Relaxed structures: Ga4N2PAs

In Ga4N2PAs, every Ga atom was replaced by B, Al or In. Each began in the structure of Ga4N2PAs, and the atoms and the lattice relaxed within its symmetry.

Ga4N2PAs (P3m1), relaxed in r2SCAN (our DFT code):
{"group": "P3m1", "cell": {"a": 3.554, "c": 11.756}, "sites": [["As", "1b", "1/3", "2/3", 0.4172], ["Ga", "1a", 0, 0, 0.5095], ["Ga", "1a", 0, 0, 0.9991], ["Ga", "1b", "1/3", "2/3", 0.208], ["Ga", "1b", "1/3", "2/3", 0.7881], ["N", "1a", 0, 0, 0.1646], ["N", "1b", "1/3", "2/3", 0.9548], ["P", "1a", 0, 0, 0.7067]]}

Ga4N2PAs (P3m1), relaxed in PBEsol (our DFT code):
{"group": "P3m1", "cell": {"a": 3.542, "c": 11.776}, "sites": [["As", "1b", "1/3", "2/3", 0.4163], ["Ga", "1a", 0, 0, 0.5105], ["Ga", "1a", 0, 0, 0.9988], ["Ga", "1b", "1/3", "2/3", 0.207], ["Ga", "1b", "1/3", "2/3", 0.7889], ["N", "1a", 0, 0, 0.1645], ["N", "1b", "1/3", "2/3", 0.9553], ["P", "1a", 0, 0, 0.7069]]}

Ga4N2PAs (P3m1), relaxed in r2SCAN+SOC (our DFT code):
{"group": "P3m1", "cell": {"a": 3.554, "c": 11.755}, "sites": [["As", "1b", "1/3", "2/3", 0.4172], ["Ga", "1a", 0, 0, 0.5095], ["Ga", "1a", 0, 0, 0.9991], ["Ga", "1b", "1/3", "2/3", 0.208], ["Ga", "1b", "1/3", "2/3", 0.7881], ["N", "1a", 0, 0, 0.1646], ["N", "1b", "1/3", "2/3", 0.9548], ["P", "1a", 0, 0, 0.7067]]}

Ga4N2PAs (P3m1), relaxed in r2SCAN-L (VASP):
{"group": "P3m1", "cell": {"a": 3.565, "c": 11.816}, "sites": [["As", "1b", "1/3", "2/3", 0.4172], ["Ga", "1a", 0, 0, 0.5101], ["Ga", "1a", 0, 0, 0.9988], ["Ga", "1b", "1/3", "2/3", 0.2081], ["Ga", "1b", "1/3", "2/3", 0.7881], ["N", "1a", 0, 0, 0.1643], ["N", "1b", "1/3", "2/3", 0.9546], ["P", "1a", 0, 0, 0.7069]]}

B4N2PAs (P3m1), relaxed in r2SCAN (our DFT code):
{"group": "P3m1", "cell": {"a": 2.954, "c": 9.767}, "sites": [["As", "1b", "1/3", "2/3", 0.4235], ["B", "1a", 0, 0, 0.002], ["B", "1a", 0, 0, 0.5096], ["B", "1b", "1/3", "2/3", 0.212], ["B", "1b", "1/3", "2/3", 0.7849], ["N", "1a", 0, 0, 0.161], ["N", "1b", "1/3", "2/3", 0.9485], ["P", "1a", 0, 0, 0.7064]]}

B4N2PAs (P3m1), relaxed in PBEsol (our DFT code):
{"group": "P3m1", "cell": {"a": 2.935, "c": 9.766}, "sites": [["As", "1b", "1/3", "2/3", 0.4223], ["B", "1a", 0, 0, 0.0014], ["B", "1a", 0, 0, 0.5107], ["B", "1b", "1/3", "2/3", 0.2108], ["B", "1b", "1/3", "2/3", 0.7863], ["N", "1a", 0, 0, 0.161], ["N", "1b", "1/3", "2/3", 0.9491], ["P", "1a", 0, 0, 0.7064]]}

B4N2PAs (P3m1), relaxed in r2SCAN+SOC (our DFT code):
{"group": "P3m1", "cell": {"a": 2.954, "c": 9.768}, "sites": [["As", "1b", "1/3", "2/3", 0.4235], ["B", "1a", 0, 0, 0.002], ["B", "1a", 0, 0, 0.5096], ["B", "1b", "1/3", "2/3", 0.212], ["B", "1b", "1/3", "2/3", 0.7849], ["N", "1a", 0, 0, 0.161], ["N", "1b", "1/3", "2/3", 0.9485], ["P", "1a", 0, 0, 0.7064]]}

B4N2PAs (P3m1), relaxed in r2SCAN-L (VASP):
{"group": "P3m1", "cell": {"a": 2.961, "c": 9.783}, "sites": [["As", "1b", "1/3", "2/3", 0.4236], ["B", "1a", 0, 0, 0.0018], ["B", "1a", 0, 0, 0.5103], ["B", "1b", "1/3", "2/3", 0.2121], ["B", "1b", "1/3", "2/3", 0.7845], ["N", "1a", 0, 0, 0.1608], ["N", "1b", "1/3", "2/3", 0.9483], ["P", "1a", 0, 0, 0.7067]]}

Al4N2PAs (P3m1), relaxed in r2SCAN (our DFT code):
{"group": "P3m1", "cell": {"a": 3.52, "c": 11.529}, "sites": [["Al", "1a", 0, 0, 0.5065], ["Al", "1a", 0, 0, 0], ["Al", "1b", "1/3", "2/3", 0.1991], ["Al", "1b", "1/3", "2/3", 0.7968], ["As", "1b", "1/3", "2/3", 0.4117], ["N", "1a", 0, 0, 0.1615], ["N", "1b", "1/3", "2/3", 0.9612], ["P", "1a", 0, 0, 0.7112]]}

Al4N2PAs (P3m1), relaxed in PBEsol (our DFT code):
{"group": "P3m1", "cell": {"a": 3.505, "c": 11.58}, "sites": [["Al", "1a", 0, 0, 0.5084], ["Al", "1a", 0, 0, 0.9994], ["Al", "1b", "1/3", "2/3", 0.1961], ["Al", "1b", "1/3", "2/3", 0.7988], ["As", "1b", "1/3", "2/3", 0.4097], ["N", "1a", 0, 0, 0.1612], ["N", "1b", "1/3", "2/3", 0.9628], ["P", "1a", 0, 0, 0.7116]]}

Al4N2PAs (P3m1), relaxed in r2SCAN+SOC (our DFT code):
{"group": "P3m1", "cell": {"a": 3.52, "c": 11.53}, "sites": [["Al", "1a", 0, 0, 0.5065], ["Al", "1a", 0, 0, 0], ["Al", "1b", "1/3", "2/3", 0.1991], ["Al", "1b", "1/3", "2/3", 0.7968], ["As", "1b", "1/3", "2/3", 0.4117], ["N", "1a", 0, 0, 0.1615], ["N", "1b", "1/3", "2/3", 0.9612], ["P", "1a", 0, 0, 0.7112]]}

Al4N2PAs (P3m1), relaxed in r2SCAN-L (VASP):
{"group": "P3m1", "cell": {"a": 3.51, "c": 11.537}, "sites": [["Al", "1a", 0, 0, 0.5073], ["Al", "1a", 0, 0, 0.9998], ["Al", "1b", "1/3", "2/3", 0.2], ["Al", "1b", "1/3", "2/3", 0.7962], ["As", "1b", "1/3", "2/3", 0.4119], ["N", "1a", 0, 0, 0.1615], ["N", "1b", "1/3", "2/3", 0.9605], ["P", "1a", 0, 0, 0.7109]]}

In4N2PAs (P3m1), relaxed in r2SCAN+SOC (our DFT code):
{"group": "P3m1", "cell": {"a": 3.873, "c": 12.82}, "sites": [["As", "1b", "1/3", "2/3", 0.4154], ["In", "1a", 0, 0, 0.5091], ["In", "1a", 0, 0, 0.9982], ["In", "1b", "1/3", "2/3", 0.2072], ["In", "1b", "1/3", "2/3", 0.7878], ["N", "1a", 0, 0, 0.1667], ["N", "1b", "1/3", "2/3", 0.9577], ["P", "1a", 0, 0, 0.7057]]}

In4N2PAs (P3m1), relaxed in r2SCAN-L (VASP):
{"group": "P3m1", "cell": {"a": 3.885, "c": 12.886}, "sites": [["As", "1b", "1/3", "2/3", 0.4155], ["In", "1a", 0, 0, 0.5096], ["In", "1a", 0, 0, 0.9984], ["In", "1b", "1/3", "2/3", 0.2075], ["In", "1b", "1/3", "2/3", 0.7874], ["N", "1a", 0, 0, 0.1668], ["N", "1b", "1/3", "2/3", 0.9573], ["P", "1a", 0, 0, 0.7056]]}

Al4N2PAs (P3m1), held on the lattice of Ga4N2PAs, relaxed in r2SCAN (our DFT code):
{"group": "P3m1", "cell": {"a": 3.554, "c": 11.756}, "sites": [["Al", "1a", 0, 0, 0.0004], ["Al", "1a", 0, 0, 0.507], ["Al", "1b", "1/3", "2/3", 0.2004], ["Al", "1b", "1/3", "2/3", 0.7963], ["As", "1b", "1/3", "2/3", 0.4128], ["N", "1a", 0, 0, 0.1604], ["N", "1b", "1/3", "2/3", 0.9593], ["P", "1a", 0, 0, 0.7113]]}

Al4N2PAs (P3m1), held on the lattice of Ga4N2PAs, relaxed in PBEsol (our DFT code):
{"group": "P3m1", "cell": {"a": 3.542, "c": 11.776}, "sites": [["Al", "1a", 0, 0, 0.5088], ["Al", "1a", 0, 0, 0.9997], ["Al", "1b", "1/3", "2/3", 0.1972], ["Al", "1b", "1/3", "2/3", 0.7982], ["As", "1b", "1/3", "2/3", 0.411], ["N", "1a", 0, 0, 0.1602], ["N", "1b", "1/3", "2/3", 0.9611], ["P", "1a", 0, 0, 0.7119]]}

Al4N2PAs (P3m1), held on the lattice of Ga4N2PAs, relaxed in r2SCAN+SOC (our DFT code):
{"group": "P3m1", "cell": {"a": 3.554, "c": 11.755}, "sites": [["Al", "1a", 0, 0, 0.0004], ["Al", "1a", 0, 0, 0.507], ["Al", "1b", "1/3", "2/3", 0.2005], ["Al", "1b", "1/3", "2/3", 0.7963], ["As", "1b", "1/3", "2/3", 0.4128], ["N", "1a", 0, 0, 0.1605], ["N", "1b", "1/3", "2/3", 0.9593], ["P", "1a", 0, 0, 0.7112]]}

Al4N2PAs (P3m1), held on the lattice of Ga4N2PAs, relaxed in r2SCAN-L (VASP):
{"group": "P3m1", "cell": {"a": 3.565, "c": 11.816}, "sites": [["Al", "1a", 0, 0, 0.0003], ["Al", "1a", 0, 0, 0.5078], ["Al", "1b", "1/3", "2/3", 0.2011], ["Al", "1b", "1/3", "2/3", 0.7956], ["As", "1b", "1/3", "2/3", 0.4135], ["N", "1a", 0, 0, 0.1601], ["N", "1b", "1/3", "2/3", 0.9583], ["P", "1a", 0, 0, 0.7113]]}
